Relaxed structures: Zr2FeNi9

In Zr2FeNi9, every Zr atom was replaced by Ti, Nb or Hf. Each began in the structure of Zr2FeNi9, and the atoms and the lattice relaxed within its symmetry.

Zr2FeNi9 (P4/mmm), spin-polarized, relaxed in PBEsol:
{"group": "P4/mmm", "cell": {"a": 3.651, "c": 10.775}, "sites": [["Fe", "1a", 0, 0, 0], ["Ni", "1c", 0.5, 0.5, 0], ["Ni", "2e", 0, 0.5, 0.5], ["Ni", "2h", 0.5, 0.5, 0.3281], ["Ni", "4i", 0, 0.5, 0.1524], ["Zr", "2g", 0, 0, 0.3253]]}

Zr2FeNi9 (P4/mmm), spin-polarized, relaxed in HSE06:
{"group": "P4/mmm", "cell": {"a": 3.677, "c": 10.887}, "sites": [["Fe", "1a", 0, 0, 0], ["Ni", "1c", 0.5, 0.5, 0], ["Ni", "2e", 0, 0.5, 0.5], ["Ni", "2h", 0.5, 0.5, 0.3285], ["Ni", "4i", 0, 0.5, 0.1546], ["Zr", "2g", 0, 0, 0.328]]}

Ti2FeNi9 (P4/mmm), spin-polarized, relaxed in HSE06:
{"group": "P4/mmm", "cell": {"a": 3.569, "c": 10.653}, "sites": [["Fe", "1a", 0, 0, 0], ["Ni", "1c", 0.5, 0.5, 0], ["Ni", "2e", 0, 0.5, 0.5], ["Ni", "2h", 0.5, 0.5, 0.3325], ["Ni", "4i", 0, 0.5, 0.1638], ["Ti", "2g", 0, 0, 0.3327]]}

Nb2FeNi9 (P4/mmm), spin-polarized, relaxed in PBEsol:
{"group": "P4/mmm", "cell": {"a": 3.593, "c": 10.707}, "sites": [["Fe", "1a", 0, 0, 0], ["Nb", "2g", 0, 0, 0.3252], ["Ni", "1c", 0.5, 0.5, 0], ["Ni", "2e", 0, 0.5, 0.5], ["Ni", "2h", 0.5, 0.5, 0.3321], ["Ni", "4i", 0, 0.5, 0.1605]]}

Nb2FeNi9 (P4/mmm), spin-polarized, relaxed in HSE06 (doubtful):
{"group": "P4/mmm", "cell": {"a": 3.599, "c": 10.87}, "sites": [["Fe", "1a", 0, 0, 0], ["Nb", "2g", 0, 0, 0.3251], ["Ni", "1c", 0.5, 0.5, 0], ["Ni", "2e", 0, 0.5, 0.5], ["Ni", "2h", 0.5, 0.5, 0.3372], ["Ni", "4i", 0, 0.5, 0.1643]]}

Hf2FeNi9 (P4/mmm), spin-polarized, relaxed in PBEsol:
{"group": "P4/mmm", "cell": {"a": 3.637, "c": 10.759}, "sites": [["Fe", "1a", 0, 0, 0], ["Hf", "2g", 0, 0, 0.326], ["Ni", "1c", 0.5, 0.5, 0], ["Ni", "2e", 0, 0.5, 0.5], ["Ni", "2h", 0.5, 0.5, 0.3286], ["Ni", "4i", 0, 0.5, 0.1535]]}

Hf2FeNi9 (P4/mmm), spin-polarized, relaxed in HSE06:
{"group": "P4/mmm", "cell": {"a": 3.665, "c": 10.875}, "sites": [["Fe", "1a", 0, 0, 0], ["Hf", "2g", 0, 0, 0.3285], ["Ni", "1c", 0.5, 0.5, 0], ["Ni", "2e", 0, 0.5, 0.5], ["Ni", "2h", 0.5, 0.5, 0.3288], ["Ni", "4i", 0, 0.5, 0.1553]]}

Nb2FeNi9 (P4/mmm), held on the lattice of Zr2FeNi9, spin-polarized, relaxed in r2SCAN:
{"group": "P4/mmm", "cell": {"a": 3.669, "c": 10.853}, "sites": [["Fe", "1a", 0, 0, 0], ["Nb", "2g", 0, 0, 0.3255], ["Ni", "1c", 0.5, 0.5, 0], ["Ni", "2e", 0, 0.5, 0.5], ["Ni", "2h", 0.5, 0.5, 0.3326], ["Ni", "4i", 0, 0.5, 0.1612]]}

Nb2FeNi9 (P4/mmm), held on the lattice of Zr2FeNi9, spin-polarized, relaxed in PBEsol:
{"group": "P4/mmm", "cell": {"a": 3.651, "c": 10.775}, "sites": [["Fe", "1a", 0, 0, 0], ["Nb", "2g", 0, 0, 0.3251], ["Ni", "1c", 0.5, 0.5, 0], ["Ni", "2e", 0, 0.5, 0.5], ["Ni", "2h", 0.5, 0.5, 0.3322], ["Ni", "4i", 0, 0.5, 0.161]]}
